Relaxed structures: Pt5S3Se6Te

One point defect at a time was put into Pt5S3Se6Te: Se vacancy (site 5 of 6); Li interstitial. The perfect cell has 45 atoms. Its lattice was held, and the atoms relaxed.

Pt5S3Se6Te (P3m1), relaxed in r2SCAN+D3(BJ):
{"group": "P3m1", "cell": {"a": 3.711, "c": 25.765}, "sites": [["Pt", "1a", 0, 0, 0.2003], ["Pt", "1a", 0, 0, 0.4054], ["Pt", "1a", 0, 0, 0.5981], ["Pt", "1a", 0, 0, 0.8017], ["Pt", "1a", 0, 0, 0.9909], ["S", "1b", "1/3", "2/3", 0.4507], ["S", "1c", "2/3", "1/3", 0.155], ["S", "1c", "2/3", "1/3", 0.9439], ["Se", "1b", "1/3", "2/3", 0.2505], ["Se", "1b", "1/3", "2/3", 0.6487], ["Se", "1b", "1/3", "2/3", 0.8521], ["Se", "1c", "2/3", "1/3", 0.3555], ["Se", "1c", "2/3", "1/3", 0.5476], ["Se", "1c", "2/3", "1/3", 0.751], ["Te", "1b", "1/3", "2/3", 0.0484]]}

Pt5S3Se6Te (P3m1), relaxed in rVV10:
{"group": "P3m1", "cell": {"a": 3.803, "c": 25.469}, "sites": [["Pt", "1a", 0, 0, 0.2007], ["Pt", "1a", 0, 0, 0.4041], ["Pt", "1a", 0, 0, 0.5974], ["Pt", "1a", 0, 0, 0.8007], ["Pt", "1a", 0, 0, 0.9935], ["S", "1b", "1/3", "2/3", 0.1542], ["S", "1b", "1/3", "2/3", 0.9452], ["S", "1c", "2/3", "1/3", 0.4506], ["Se", "1b", "1/3", "2/3", 0.3527], ["Se", "1b", "1/3", "2/3", 0.5454], ["Se", "1b", "1/3", "2/3", 0.7487], ["Se", "1c", "2/3", "1/3", 0.2524], ["Se", "1c", "2/3", "1/3", 0.6495], ["Se", "1c", "2/3", "1/3", 0.8527], ["Te", "1c", "2/3", "1/3", 0.0523]]}

A neutral Se vacancy (site 5 of 6) in Pt5S3Se6Te (P3m1), 45-atom cell, relaxed in r2SCAN+D3(BJ):
{"group": "P31m", "cell": {"a": 6.427, "c": 25.765}, "sites": [["Pt", "3c", 0, 0.3288, 0.4028], ["Pt", "3c", 0, 0.3335, 0.0109], ["Pt", "3c", 0, 0.3337, 0.7983], ["Pt", "3c", 0, 0.3344, 0.2012], ["Pt", "3c", 0, 0.3344, 0.5912], ["S", "1a", 0, 0, 0.5444], ["S", "2b", "1/3", "2/3", 0.5463], ["S", "3c", 0, 0.6665, 0.0579], ["S", "3c", 0, 0.667, 0.8437], ["Se", "1a", 0, 0, 0.1515], ["Se", "1a", 0, 0, 0.7481], ["Se", "2b", "1/3", "2/3", 0.1508], ["Se", "2b", "1/3", "2/3", 0.352], ["Se", "2b", "1/3", "2/3", 0.7482], ["Se", "3c", 0, 0.6681, 0.6411], ["Se", "3c", 0, 0.669, 0.2523], ["Se", "3c", 0, 0.675, 0.4508], ["Te", "1a", 0, 0, 0.9534], ["Te", "2b", "1/3", "2/3", 0.9532]]}

A neutral Se vacancy (site 5 of 6) in Pt5S3Se6Te (P3m1), 45-atom cell, relaxed in rVV10:
{"group": "P31m", "cell": {"a": 6.587, "c": 25.469}, "sites": [["Pt", "3c", 0, 0.3288, 0.403], ["Pt", "3c", 0, 0.3336, 0.0075], ["Pt", "3c", 0, 0.3338, 0.7988], ["Pt", "3c", 0, 0.3346, 0.2008], ["Pt", "3c", 0, 0.3348, 0.5942], ["S", "1a", 0, 0, 0.5458], ["S", "2b", "1/3", "2/3", 0.5481], ["S", "3c", 0, 0.6663, 0.0558], ["S", "3c", 0, 0.6672, 0.8454], ["Se", "1a", 0, 0, 0.1496], ["Se", "1a", 0, 0, 0.747], ["Se", "2b", "1/3", "2/3", 0.1488], ["Se", "2b", "1/3", "2/3", 0.3511], ["Se", "2b", "1/3", "2/3", 0.7472], ["Se", "3c", 0, 0.6684, 0.2533], ["Se", "3c", 0, 0.6688, 0.6455], ["Se", "3c", 0, 0.6774, 0.4526], ["Te", "1a", 0, 0, 0.9487], ["Te", "2b", "1/3", "2/3", 0.9486]]}

A neutral Li interstitial in Pt5S3Se6Te (P3m1), 45-atom cell, relaxed in r2SCAN+D3(BJ):
{"group": "P31m", "cell": {"a": 6.427, "c": 25.765}, "sites": [["Li", "1a", 0, 0, 0.5041], ["Pt", "1a", 0, 0, 0.0082], ["Pt", "1a", 0, 0, 0.195], ["Pt", "1a", 0, 0, 0.3951], ["Pt", "1a", 0, 0, 0.6069], ["Pt", "1a", 0, 0, 0.805], ["Pt", "2b", "1/3", "2/3", 0.0083], ["Pt", "2b", "1/3", "2/3", 0.1949], ["Pt", "2b", "1/3", "2/3", 0.3947], ["Pt", "2b", "1/3", "2/3", 0.6048], ["Pt", "2b", "1/3", "2/3", 0.805], ["S", "3c", 0, 0.3333, 0.0552], ["S", "3c", 0, 0.3334, 0.8502], ["S", "3c", 0, 0.6676, 0.5593], ["Se", "3c", 0, 0.3335, 0.2455], ["Se", "3c", 0, 0.3364, 0.6555], ["Se", "3c", 0, 0.3385, 0.4463], ["Se", "3c", 0, 0.6667, 0.1446], ["Se", "3c", 0, 0.6669, 0.7547], ["Se", "3c", 0, 0.6671, 0.3443], ["Te", "3c", 0, 0.6666, 0.9509]]}

A neutral Li interstitial in Pt5S3Se6Te (P3m1), 45-atom cell, relaxed in rVV10:
{"group": "P31m", "cell": {"a": 6.587, "c": 25.469}, "sites": [["Li", "1a", 0, 0, 0.5043], ["Pt", "1a", 0, 0, 0.0066], ["Pt", "1a", 0, 0, 0.1965], ["Pt", "1a", 0, 0, 0.3972], ["Pt", "1a", 0, 0, 0.6063], ["Pt", "1a", 0, 0, 0.804], ["Pt", "2b", "1/3", "2/3", 0.0067], ["Pt", "2b", "1/3", "2/3", 0.1965], ["Pt", "2b", "1/3", "2/3", 0.3966], ["Pt", "2b", "1/3", "2/3", 0.6038], ["Pt", "2b", "1/3", "2/3", 0.804], ["S", "3c", 0, 0.3333, 0.0548], ["S", "3c", 0, 0.3334, 0.8504], ["S", "3c", 0, 0.6663, 0.5573], ["Se", "3c", 0, 0.3335, 0.2484], ["Se", "3c", 0, 0.3365, 0.6561], ["Se", "3c", 0, 0.3407, 0.4496], ["Se", "3c", 0, 0.6667, 0.1447], ["Se", "3c", 0, 0.6668, 0.7523], ["Se", "3c", 0, 0.6673, 0.3448], ["Te", "3c", 0, 0.6666, 0.9481]]}
